Relaxed structures: Cr4GeC2P

In Cr4GeC2P, one P atom in 4 was replaced by S, As or Se. All runs used one cell of 32 atoms, in which the atoms and the lattice relaxed.

Cr4GeC2P (P-6m2), spin-polarized, relaxed in r2SCAN:
{"group": "P-6m2", "cell": {"a": 3.0, "c": 11.586}, "sites": [["C", "2h", "1/3", "2/3", 0.2593], ["Cr", "2g", 0, 0, 0.3562], ["Cr", "2i", "2/3", "1/3", 0.1701], ["Ge", "1a", 0, 0, 0], ["P", "1f", "2/3", "1/3", 0.5]]}

Cr4GeC2P (P-6m2), spin-polarized, relaxed in PBEsol:
{"group": "P-6m2", "cell": {"a": 2.918, "c": 11.417}, "sites": [["C", "2i", "2/3", "1/3", 0.2582], ["Cr", "2g", 0, 0, 0.3519], ["Cr", "2h", "1/3", "2/3", 0.173], ["Ge", "1a", 0, 0, 0], ["P", "1d", "1/3", "2/3", 0.5]]}

S substituting for P in Cr4GeC2P (P-6m2), 1 in 4, spin-polarized, relaxed in r2SCAN:
{"group": "P-6m2", "cell": {"a": 6.07, "c": 11.535}, "sites": [["C", "2i", "2/3", "1/3", 0.2588], ["C", "6n", 0.1667, 0.3335, 0.2595], ["Cr", "2g", 0, 0, 0.1719], ["Cr", "2h", "1/3", "2/3", 0.3561], ["Cr", "6n", 0.0001, 0.5, 0.1696], ["Cr", "6n", 0.3369, 0.1684, 0.3572], ["Ge", "1c", "1/3", "2/3", 0], ["Ge", "3j", 0.3317, 0.1658, 0], ["P", "3k", 0.0003, 0.5001, 0.5], ["S", "1b", 0, 0, 0.5]]}

S substituting for P in Cr4GeC2P (P-6m2), 1 in 4, spin-polarized, relaxed in PBEsol (doubtful):
{"group": "P-6m2", "cell": {"a": 5.86, "c": 11.348}, "sites": [["C", "2i", "2/3", "1/3", 0.2575], ["C", "6n", 0.1666, 0.3333, 0.2587], ["Cr", "2g", 0, 0, 0.174], ["Cr", "2h", "1/3", "2/3", 0.3547], ["Cr", "6n", 0.002, 0.501, 0.1733], ["Cr", "6n", 0.3378, 0.1689, 0.3512], ["Ge", "1c", "1/3", "2/3", 0], ["Ge", "3j", 0.3326, 0.1663, 0], ["P", "3k", 0.5021, 0.0041, 0.5], ["S", "1b", 0, 0, 0.5]]}

As substituting for P in Cr4GeC2P (P-6m2), 1 in 4, spin-polarized, relaxed in PBEsol (doubtful):
{"group": "P-6m2", "cell": {"a": 5.851, "c": 11.447}, "sites": [["As", "1b", 0, 0, 0.5], ["C", "2i", "2/3", "1/3", 0.2518], ["C", "6n", "1/6", 0.3333, 0.2587], ["Cr", "2g", 0, 0, 0.1747], ["Cr", "2h", "1/3", "2/3", 0.354], ["Cr", "6n", 0.0062, 0.5031, 0.1713], ["Cr", "6n", 0.3448, 0.1724, 0.3481], ["Ge", "1c", "1/3", "2/3", 0], ["Ge", "3j", 0.3294, 0.1647, 0], ["P", "3k", 0.5031, 0.0062, 0.5]]}

As substituting for P in Cr4GeC2P (P-6m2), 1 in 4, spin-polarized, relaxed in r2SCAN (second run):
{"group": "P-6m2", "cell": {"a": 6.021, "c": 11.645}, "sites": [["As", "1b", 0, 0, 0.5], ["C", "2i", "2/3", "1/3", 0.2562], ["C", "6n", 0.1667, 0.3334, 0.2587], ["Cr", "2g", 0, 0, 0.1697], ["Cr", "2h", "1/3", "2/3", 0.357], ["Cr", "6n", 0.0018, 0.5009, 0.1688], ["Cr", "6n", 0.3397, 0.1699, 0.3525], ["Ge", "1c", "1/3", "2/3", 0], ["Ge", "3j", 0.3323, 0.1661, 0], ["P", "3k", 0.5019, 0.0039, 0.5]]}

Se substituting for P in Cr4GeC2P (P-6m2), 1 in 4, spin-polarized, relaxed in r2SCAN:
{"group": "P-6m2", "cell": {"a": 6.086, "c": 11.587}, "sites": [["C", "2i", "2/3", "1/3", 0.2552], ["C", "6n", 0.1668, 0.3336, 0.2589], ["Cr", "2g", 0, 0, 0.1714], ["Cr", "2h", "1/3", "2/3", 0.3577], ["Cr", "6n", 0.0023, 0.5012, 0.1685], ["Cr", "6n", 0.3432, 0.1716, 0.3533], ["Ge", "1c", "1/3", "2/3", 0], ["Ge", "3j", 0.3302, 0.1651, 0], ["P", "3k", 0.5023, 0.0047, 0.5], ["Se", "1b", 0, 0, 0.5]]}

Se substituting for P in Cr4GeC2P (P-6m2), 1 in 4, spin-polarized, relaxed in PBEsol (doubtful):
{"group": "P-6m2", "cell": {"a": 5.876, "c": 11.392}, "sites": [["C", "2i", "2/3", "1/3", 0.2495], ["C", "6n", 0.1667, 0.3335, 0.2594], ["Cr", "2g", 0, 0, 0.1759], ["Cr", "2h", "1/3", "2/3", 0.3557], ["Cr", "6n", 0.0081, 0.504, 0.171], ["Cr", "6n", 0.3495, 0.1747, 0.347], ["Ge", "1c", "1/3", "2/3", 0], ["Ge", "3j", 0.3287, 0.1643, 0], ["P", "3k", 0.5053, 0.0107, 0.5], ["Se", "1b", 0, 0, 0.5]]}
